Relaxed structures: ZrSiC2

Biaxial strain was applied to ZrSiC2 in the (0001) plane. Positive strain is tensile. Indices refer to the conventional cell of the ordered crystal (P63mc). The atoms and the rest of the lattice relaxed, so that the only stress is the imposed one.

ZrSiC2 (P63mc), relaxed in HSE06 (VASP):
{"group": "P6_3mc", "cell": {"a": 3.302, "c": 11.205}, "sites": [["C", "2a", 0, 0, 0.0172], ["C", "2b", "1/3", "2/3", 0.2365], ["Si", "2a", 0, 0, 0.1859], ["Zr", "2b", "1/3", "2/3", 0.4364]]}

ZrSiC2 (P63mc), relaxed in vdW-DF2 (VASP):
{"group": "P6_3mc", "cell": {"a": 3.373, "c": 11.467}, "sites": [["C", "2a", 0, 0, 0.0174], ["C", "2b", "1/3", "2/3", 0.2368], ["Si", "2a", 0, 0, 0.1852], ["Zr", "2b", "1/3", "2/3", 0.4366]]}

ZrSiC2 (P63mc), -0.75% biaxial strain in the (0001) plane, relaxed in HSE06 (VASP):
{"group": "P6_3mc", "cell": {"a": 3.277, "c": 11.248}, "sites": [["C", "2a", 0, 0, 0.0178], ["C", "2b", "1/3", "2/3", 0.2364], ["Si", "2a", 0, 0, 0.186], ["Zr", "2b", "1/3", "2/3", 0.4359]]}

ZrSiC2 (P63mc), -0.75% biaxial strain in the (0001) plane, relaxed in PBEsol (Quantum ESPRESSO):
{"group": "P6_3mc", "cell": {"a": 3.259, "c": 11.269}, "sites": [["C", "2a", 0, 0, 0.0184], ["C", "2b", "1/3", "2/3", 0.2361], ["Si", "2a", 0, 0, 0.1868], ["Zr", "2b", "1/3", "2/3", 0.4348]]}

ZrSiC2 (P63mc), -0.75% biaxial strain in the (0001) plane, relaxed in r2SCAN (VASP):
{"group": "P6_3mc", "cell": {"a": 3.282, "c": 11.296}, "sites": [["C", "2a", 0, 0, 0.0183], ["C", "2b", "1/3", "2/3", 0.236], ["Si", "2a", 0, 0, 0.186], ["Zr", "2b", "1/3", "2/3", 0.4356]]}

ZrSiC2 (P63mc), -0.75% biaxial strain in the (0001) plane, relaxed in vdW-DF2 (VASP):
{"group": "P6_3mc", "cell": {"a": 3.348, "c": 11.509}, "sites": [["C", "2a", 0, 0, 0.018], ["C", "2b", "1/3", "2/3", 0.2365], ["Si", "2a", 0, 0, 0.1854], ["Zr", "2b", "1/3", "2/3", 0.4361]]}

ZrSiC2 (P63mc), -1.5% biaxial strain in the (0001) plane, relaxed in HSE06 (VASP):
{"group": "P6_3mc", "cell": {"a": 3.253, "c": 11.29}, "sites": [["C", "2a", 0, 0, 0.0183], ["C", "2b", "1/3", "2/3", 0.2363], ["Si", "2a", 0, 0, 0.186], ["Zr", "2b", "1/3", "2/3", 0.4354]]}

ZrSiC2 (P63mc), -1.5% biaxial strain in the (0001) plane, relaxed in PBEsol (Quantum ESPRESSO):
{"group": "P6_3mc", "cell": {"a": 3.234, "c": 11.313}, "sites": [["C", "2a", 0, 0, 0.019], ["C", "2b", "1/3", "2/3", 0.236], ["Si", "2a", 0, 0, 0.1868], ["Zr", "2b", "1/3", "2/3", 0.4342]]}

ZrSiC2 (P63mc), -1.5% biaxial strain in the (0001) plane, relaxed in r2SCAN (VASP):
{"group": "P6_3mc", "cell": {"a": 3.258, "c": 11.337}, "sites": [["C", "2a", 0, 0, 0.0189], ["C", "2b", "1/3", "2/3", 0.2359], ["Si", "2a", 0, 0, 0.1861], ["Zr", "2b", "1/3", "2/3", 0.4351]]}

ZrSiC2 (P63mc), -1.5% biaxial strain in the (0001) plane, relaxed in vdW-DF2 (VASP):
{"group": "P6_3mc", "cell": {"a": 3.323, "c": 11.551}, "sites": [["C", "2a", 0, 0, 0.0186], ["C", "2b", "1/3", "2/3", 0.2363], ["Si", "2a", 0, 0, 0.1855], ["Zr", "2b", "1/3", "2/3", 0.4356]]}

ZrSiC2 (P63mc), -2.25% biaxial strain in the (0001) plane, relaxed in HSE06 (VASP):
{"group": "P6_3mc", "cell": {"a": 3.228, "c": 11.332}, "sites": [["C", "2a", 0, 0, 0.0189], ["C", "2b", "1/3", "2/3", 0.2362], ["Si", "2a", 0, 0, 0.186], ["Zr", "2b", "1/3", "2/3", 0.4349]]}

ZrSiC2 (P63mc), -2.25% biaxial strain in the (0001) plane, relaxed in PBEsol (Quantum ESPRESSO):
{"group": "P6_3mc", "cell": {"a": 3.209, "c": 11.357}, "sites": [["C", "2a", 0, 0, 0.0195], ["C", "2b", "1/3", "2/3", 0.2359], ["Si", "2a", 0, 0, 0.1868], ["Zr", "2b", "1/3", "2/3", 0.4337]]}

ZrSiC2 (P63mc), -2.25% biaxial strain in the (0001) plane, relaxed in r2SCAN (VASP):
{"group": "P6_3mc", "cell": {"a": 3.233, "c": 11.379}, "sites": [["C", "2a", 0, 0, 0.0195], ["C", "2b", "1/3", "2/3", 0.2358], ["Si", "2a", 0, 0, 0.1861], ["Zr", "2b", "1/3", "2/3", 0.4346]]}

ZrSiC2 (P63mc), -2.25% biaxial strain in the (0001) plane, relaxed in vdW-DF2 (VASP):
{"group": "P6_3mc", "cell": {"a": 3.297, "c": 11.592}, "sites": [["C", "2a", 0, 0, 0.0192], ["C", "2b", "1/3", "2/3", 0.236], ["Si", "2a", 0, 0, 0.1857], ["Zr", "2b", "1/3", "2/3", 0.4352]]}

ZrSiC2 (P63mc), -2.25% biaxial strain in the (0001) plane, other dimensions held, relaxed in HSE06 (VASP):
{"group": "P6_3mc", "cell": {"a": 3.228, "c": 11.205}, "sites": [["C", "2a", 0, 0, 0.0187], ["C", "2b", "1/3", "2/3", 0.2361], ["Si", "2a", 0, 0, 0.1863], ["Zr", "2b", "1/3", "2/3", 0.435]]}

ZrSiC2 (P63mc), -2.25% biaxial strain in the (0001) plane, other dimensions held, relaxed in PBEsol (Quantum ESPRESSO):
{"group": "P6_3mc", "cell": {"a": 3.209, "c": 11.224}, "sites": [["C", "2a", 0, 0, 0.0193], ["C", "2b", "1/3", "2/3", 0.2358], ["Si", "2a", 0, 0, 0.1871], ["Zr", "2b", "1/3", "2/3", 0.4338]]}

ZrSiC2 (P63mc), -2.25% biaxial strain in the (0001) plane, other dimensions held, relaxed in r2SCAN (VASP):
{"group": "P6_3mc", "cell": {"a": 3.233, "c": 11.254}, "sites": [["C", "2a", 0, 0, 0.0193], ["C", "2b", "1/3", "2/3", 0.2357], ["Si", "2a", 0, 0, 0.1863], ["Zr", "2b", "1/3", "2/3", 0.4347]]}

ZrSiC2 (P63mc), -2.25% biaxial strain in the (0001) plane, other dimensions held, relaxed in vdW-DF2 (VASP):
{"group": "P6_3mc", "cell": {"a": 3.297, "c": 11.468}, "sites": [["C", "2a", 0, 0, 0.019], ["C", "2b", "1/3", "2/3", 0.236], ["Si", "2a", 0, 0, 0.1858], ["Zr", "2b", "1/3", "2/3", 0.4352]]}
